Monoclinic MnFeSi from first principles

The starting structure is a calculated one from the Alexandria database (agm005678581).

Method
Our DFT code relaxed the cell in PBEsol, with our DFT code's soft PAW datasets, plane waves to 420 eV, Gaussian smearing of 0.1 eV. A copy was also relaxed with the machine-learned potential SevenNet-l3i5 and r2SCAN (our DFT code).

Computing times, on virtual CPUs of a shared AMD EPYC server
Method | k-points | One run
PBEsol (our DFT code) | 9×9×9 | 3.3 min on 4 CPUs
r2SCAN (our DFT code) | 9×9×9 | 3.2 min on 4 CPUs
v2-sregTM (VASP) | 9×9×9 | not given
SevenNet-l3i5 | n/a | under 1 s on 1 CPU
PBEsol+DMFT (w2dynamics) | 10×10×8 | not given
One run is the wall time to compute the 12-atom cell from scratch, at fixed geometry with those k-points, plus any analysis of its bands, orbitals and charges, which differs between methods. DMFT's k-points and times are for primitive cells, which can have fewer atoms, and one run covers its bands and all the iterations of its loop.

To within 0.02 Å, the relaxed crystal has the higher symmetry P3m1. In a test of crystals so near a higher symmetry, about one in twenty had stopped over 1 meV per atom short of its minimum. The formation energy's elemental references include antiferromagnetic fcc Mn. Bulk MnFeSi was computed with one antiparallel order, which can lower its symmetry. At its relaxed geometry under PBEsol, the parallel order ends about 25 meV per magnetic atom higher, and no other order was tried.

Properties
Property | PBEsol | SevenNet-l3i5 | r2SCAN
Band gap (eV) | 0.14 | n/a | 0.19
Formation energy (eV/atom) | −0.511 | −0.418 | −0.224
Volume per atom (Å³) | 10.42 | 10.92 | 10.51

The PBEsol gap is so narrow that the bands may be crossed or inverted. The hybrid HSE06 in our DFT code has no result, as its electronic state failed the program's own checks. Dynamical mean-field theory (PBEsol+DMFT in w2dynamics; U = 6.6 eV and J = 0.82 eV on Fe d; U = 6 eV and J = 0.76 eV on Mn d) describes the paramagnet at 600 K. Such results depend on U and J. The paramagnet is a bad metal, in which d electrons of Mn scatter too strongly to form quasiparticles, so it has no mass enhancement. It has unscreened d moments of up to 2.3 μB.

Structure
The crystal is monoclinic (Cm). Its 12-atom cell in POSCAR format:
MnFeSi
1.0
-3.8888 0 0
1.9444 -3.3634 -4.7823
1.9444 -3.3628 4.7819
Si Mn Fe
4 4 4
Direct
0.6667 0.3322 0.0013
0.3334 0.6736 0.9933
0.6667 0.8322 0.5013
0.3334 0.1736 0.4933
0.0002 0.9999 0.0005
0.6666 0.5858 0.7474
0.0002 0.4999 0.5005
0.6666 0.0858 0.2474
0.9999 0.7506 0.2492
0.3331 0.4225 0.2437
0.9999 0.2506 0.7492
0.3331 0.9225 0.7437